Relaxed structures: Ba5Cr5O14

In Ba5Cr5O14, one Cr atom in 5 (site 3 of 3) was replaced by Mo, Ta or W. All runs used one cell of 24 atoms, in which the atoms and the lattice relaxed.

Mo substituting for Cr (site 3 of 3) in Ba5Cr5O14 (P-3m1), 1 in 5, spin-polarized, not the ground state, relaxed in r2SCAN:
24
Lattice="5.7809 0 0 -2.8904 4.9999 0.0333 0 0.0811 12.1561" pbc="T T T"
Ba 2.888 4.799 0.148
O -0.003 3.78 0.177
Cr 2.888 1.676 1.61
O 1.428 0.827 2.221
O 4.347 0.827 2.221
O 2.888 3.297 2.401
Ba -0.003 3.361 2.882
Cr -0.003 0.033 3.503
O -0.003 1.539 4.769
O -1.589 4.301 4.809
O 1.584 4.301 4.809
Ba 2.888 1.722 5.139
Cr 5.778 0.043 6.06
Ba -0.003 3.374 6.867
O 1.294 0.783 7.393
O 4.481 0.783 7.393
O 2.888 3.532 7.396
Cr 2.888 5.02 8.637
Ba 2.888 1.675 9.262
O -0.003 1.621 9.947
O -1.521 4.095 9.889
O 1.516 4.095 9.889
Mo -0.003 3.346 10.636
O 2.888 2.065 12.064

Mo substituting for Cr (site 3 of 3) in Ba5Cr5O14 (P-3m1), 1 in 5, spin-polarized, not the ground state, relaxed in r2SCAN+rVV10:
24
Lattice="5.7483 0 0 -2.8741 4.9755 0.0355 0 0.0862 12.1088" pbc="T T T"
Ba 2.871 4.789 0.142
O -0.003 3.781 0.192
Cr 2.871 1.672 1.595
O 1.415 0.828 2.21
O 4.327 0.828 2.21
O 2.871 3.288 2.388
Ba -0.003 3.346 2.872
Cr -0.003 0.035 3.486
O -0.003 1.537 4.752
O -1.575 4.278 4.791
O 1.569 4.278 4.791
Ba 2.871 1.712 5.12
Cr 2.871 5.017 6.072
Ba -0.003 3.356 6.855
O 1.293 0.781 7.363
O 4.45 0.781 7.363
O 2.871 3.508 7.37
Cr 2.871 4.995 8.609
Ba 2.871 1.663 9.234
O -0.003 1.609 9.911
O -1.513 4.078 9.853
O 1.508 4.078 9.853
Mo -0.003 3.331 10.609
O 2.871 2.069 11.999

Ta substituting for Cr (site 3 of 3) in Ba5Cr5O14 (P-3m1), 1 in 5, spin-polarized, not the ground state, relaxed in r2SCAN:
24
Lattice="5.7919 0 0 -2.8959 5.0159 0 0 0 12.1851" pbc="T T T"
Ba 0 0 0.165
O 0 3.344 0.225
Cr 2.896 1.672 1.6
O 1.451 0.838 2.284
O 4.341 0.838 2.284
O 2.896 3.341 2.284
Ba 0 3.344 2.872
Cr 0 0 3.525
O 0 1.499 4.793
O -1.598 4.266 4.793
O 1.598 4.266 4.793
Ba 2.896 1.672 5.125
Cr 0 0 6.085
Ba 0 3.344 6.824
O 1.298 0.75 7.403
O 4.493 0.75 7.403
O 2.896 3.517 7.403
Cr 0 0 8.641
Ba 2.896 1.672 9.224
O 0 1.62 9.913
O -1.493 4.206 9.913
O 1.493 4.206 9.913
Ta 0 3.344 10.602
O 2.896 1.672 12.061

Ta substituting for Cr (site 3 of 3) in Ba5Cr5O14 (P-3m1), 1 in 5, spin-polarized, not the ground state, relaxed in PBEsol:
24
Lattice="5.7294 0 0 -2.8647 4.9618 0 0 0 12.103" pbc="T T T"
Ba 0 0 0.175
O 0 3.308 0.249
Cr 2.865 1.654 1.58
O 1.421 0.82 2.271
O 4.309 0.82 2.271
O 2.865 3.321 2.271
Ba 0 3.308 2.852
Cr 0 0 3.493
O 0 1.489 4.764
O -1.576 4.217 4.764
O 1.576 4.217 4.764
Ba 2.865 1.654 5.093
Cr 0 0 6.042
Ba 0 3.308 6.779
O 1.287 0.743 7.348
O 4.442 0.743 7.348
O 2.865 3.475 7.348
Cr 0 0 8.593
Ba 2.865 1.654 9.164
O 0 1.589 9.839
O -1.489 4.167 9.839
O 1.489 4.167 9.839
Ta 0 3.308 10.538
O 2.865 1.654 11.961

Ta substituting for Cr (site 3 of 3) in Ba5Cr5O14 (P-3m1), 1 in 5, spin-polarized, not the ground state, relaxed in r2SCAN+rVV10:
24
Lattice="5.7616 0 0 -2.8808 4.9897 0 0 0 12.1455" pbc="T T T"
Ba 0 0 0.158
O 0 3.326 0.238
Cr 2.881 1.663 1.587
O 1.44 0.832 2.274
O 4.321 0.832 2.274
O 2.881 3.326 2.274
Ba 0 3.326 2.867
Cr 0 0 3.51
O 0 1.497 4.778
O -1.585 4.241 4.778
O 1.585 4.241 4.778
Ba 2.881 1.663 5.11
Cr 0 0 6.064
Ba 0 3.326 6.814
O 1.297 0.749 7.377
O 4.464 0.749 7.377
O 2.881 3.492 7.377
Cr 0 0 8.613
Ba 2.881 1.663 9.201
O 0 1.607 9.882
O -1.489 4.186 9.882
O 1.489 4.186 9.882
Ta 0 3.326 10.575
O 2.881 1.663 12.006

W substituting for Cr (site 3 of 3) in Ba5Cr5O14 (P-3m1), 1 in 5, spin-polarized, not the ground state, relaxed in r2SCAN:
24
Lattice="5.7736 0.0119 0.0713 -2.8764 5.0063 -0.07 0.1513 -0.084 12.1432" pbc="T T T"
O 0.477 3.069 0.122
Ba 5.637 0.081 0.198
Cr 2.924 1.654 1.623
O 1.459 0.808 2.229
O 2.922 3.342 2.236
O 4.324 0.843 2.422
Ba 0.052 3.312 2.826
Cr 2.941 4.989 3.507
O -1.535 4.229 4.705
O 0.053 1.472 4.77
O 1.647 4.231 4.772
Ba 2.944 1.643 5.144
Cr 5.817 -0.016 6.134
Ba 0.037 3.321 6.809
O 1.335 0.728 7.388
O 4.519 0.733 7.447
O 2.933 3.493 7.388
Cr 5.812 -0.014 8.685
Ba 2.922 1.655 9.253
O -1.368 4.132 9.765
O -0.06 1.597 9.875
O 1.479 4.264 9.874
W 0.095 3.286 10.582
O 3.357 1.417 12.068

W substituting for Cr (site 3 of 3) in Ba5Cr5O14 (P-3m1), 1 in 5, spin-polarized, not the ground state, relaxed in PBEsol:
24
Lattice="5.7049 0.0086 0.0722 -2.845 4.9482 -0.0666 0.1526 -0.0744 12.0459" pbc="T T T"
Ba 5.553 0.068 0.206
O 0.443 3.063 0.155
Cr 2.887 1.64 1.604
O 1.415 0.796 2.198
O 2.87 3.323 2.228
O 4.278 0.824 2.412
Ba 0.053 3.274 2.81
Cr -2.795 4.922 3.408
O 0.06 1.464 4.737
O -1.508 4.181 4.673
O 1.624 4.18 4.745
Ba 2.916 1.624 5.117
Cr 5.757 -0.017 6.093
Ba 0.043 3.284 6.764
O 1.331 0.72 7.325
O 2.903 3.447 7.328
O 4.47 0.727 7.386
Cr 5.743 -0.013 8.642
Ba 2.881 1.64 9.179
O -1.377 4.099 9.688
O -0.029 1.57 9.769
O 1.472 4.192 9.761
W 0.081 3.25 10.504
O 3.349 1.429 11.949

W substituting for Cr (site 3 of 3) in Ba5Cr5O14 (P-3m1), 1 in 5, spin-polarized, not the ground state, relaxed in r2SCAN+rVV10:
24
Lattice="5.744 0.0083 0.0722 -2.8648 4.9797 -0.0697 0.1531 -0.0822 12.0891" pbc="T T T"
O 0.498 3.037 0.134
Ba 5.62 0.069 0.188
Cr 2.912 1.642 1.605
O 1.455 0.795 2.214
O 2.912 3.323 2.224
O 4.308 0.833 2.406
Ba 0.051 3.293 2.813
Cr 2.926 4.959 3.488
O 0.056 1.47 4.747
O -1.524 4.203 4.687
O 1.631 4.203 4.75
Ba 2.927 1.633 5.123
Cr 5.787 -0.018 6.107
Ba 0.035 3.303 6.794
O 1.331 0.728 7.356
O 4.488 0.733 7.413
O 2.911 3.468 7.358
Cr 5.777 -0.013 8.652
Ba 2.899 1.649 9.223
O -1.378 4.118 9.732
O -0.063 1.595 9.826
O 1.462 4.243 9.828
W 0.084 3.273 10.554
O 3.354 1.407 11.993
